Tetragonal MoWAl6 from first principles

MoWAl6 was built from TiWAl6 (P4/mmm; itself made from TiMoAl6 by substitution) by replacing Ti by Mo.

How was it computed?
The geometry is from PBEsol (420 eV cutoff) under symmetry constraints. Values from the machine-learned potential SevenNet-l3i5 and r2SCAN follow a separate relaxation.

Computing times, on virtual CPUs of a shared Intel Xeon (Granite Rapids) server
Method | k-points | One run
PBEsol | 10×10×5 | 38 s on 1 CPU
r2SCAN | 10×10×5 | 1.8 min on 2 CPUs
SevenNet-l3i5 | n/a | under 1 s on 1 CPU
One run is the wall time to compute the 8-atom cell from scratch, at fixed geometry with those k-points, plus any analysis of its bands, orbitals and charges, which differs between methods.

A machine-learned potential finds that this structure, once disturbed, distorts and gains at least 12 meV per atom. The density of states is a broadened average over interpolated bands, and can be 20% or more from the value at the Fermi level itself.

Where are the atoms?
The crystal is tetragonal (P4/mmm). Its primitive cell in fractional coordinates:
a, b, c = 3.793, 3.793, 8.274 Å; α, β, γ = 90°, 90°, 90°
Al 0.5 0.5 0
Al 0 0 0.5
Al 0 0.5 0.2496
Al 0.5 0 0.7504
Al 0.5 0 0.2496
Al 0 0.5 0.7504
Mo 0.5 0.5 0.5
W 0 0 0

What does the calculation predict?
Property | PBEsol | SevenNet-l3i5 | r2SCAN
Formation energy (eV/atom) | −0.173 | −0.306 | −0.206
Volume per atom (Å³) | 14.88 | 15.15 | 14.92
Density of states at E_F (states/eV per atom) | 0.75 | n/a | 0.68
Highest phonon at Γ (cm⁻¹) | 383 | 337 | 392

It has no band gap in PBEsol, and the states at the Fermi level are mainly Mo d and W d. The force field EAM disagrees on the volume per atom, giving 16.80 Å³.

What is known of its stability?
At 0 K, PBEsol finds it unstable against strain.